Crystal record: Ba4InNbO8 (C2/m)

The starting structure is that of Ba2PbO4 (I4/mmm), with Pb replaced by equal parts of In and Nb in one ordered arrangement.

How was it computed?
The geometry is from r2SCAN (VASP, 520 eV cutoff) under symmetry constraints. Single-point runs followed with the hybrid HSE06@PBE (GPAW). Values from PBE (Quantum ESPRESSO) follow a separate relaxation.

Computing times, on virtual CPUs of a shared server
Method | k-points | One run
r2SCAN (VASP) | 7×7×4 | not given
r2SCAN (GPAW) | 7×7×4 | 25 min on 8 CPUs
PBE (Quantum ESPRESSO) | 7×7×4 | not given
SCAN (VASP) | 7×7×4 | not given
HSE06@PBE (GPAW) | 4×4×2 | 9.5 min on 8 CPUs
One run is the wall time to compute the 14-atom cell from scratch, at fixed geometry with those k-points, plus any analysis of its bands, orbitals and charges, which differs between methods.

Where are the atoms?
The crystal is monoclinic (C2/m). Its primitive cell in POSCAR format:
Ba4InNbO8
1.0
-2.0714 -2.1021 6.7131
2.0714 -2.1021 6.7131
0 8.3603 0.0001
O Nb In Ba
8 1 1 4
Direct
0.0003 0.0003 0.2344
0.5 0.5 0
0.8358 0.8358 0.4128
0.1487 0.1487 0.0731
0.9997 0.9997 0.7656
0.5 0.5 0.5
0.8513 0.8513 0.9269
0.1642 0.1642 0.5872
0 0 0
0 0 0.5
0.3534 0.3534 0.1877
0.645 0.645 0.3324
0.355 0.355 0.6676
0.6466 0.6466 0.8123

Nb has 6 O at 1.96 to 2.07 Å; In has 6 O at 2.07 to 2.22 Å.

What does the calculation predict?
Property | Method and value
Band gap (eV) | r2SCAN gives 2.86, HSE06@PBE gives 4.30, PBE gives 2.58
Formation energy (eV/atom) | r2SCAN gives −2.927, PBE gives −2.593
Volume per atom (Å³) | r2SCAN gives 16.61, PBE gives 17.02

In r2SCAN the gap is indirect; the valence edge is mainly O p; the conduction edge is mainly Nb d.

What is known of its stability?
At 0 K, the machine-learned potential MACE-MPA-0 finds it unstable, with imaginary vibration at the zone centre (down to 153i cm⁻¹).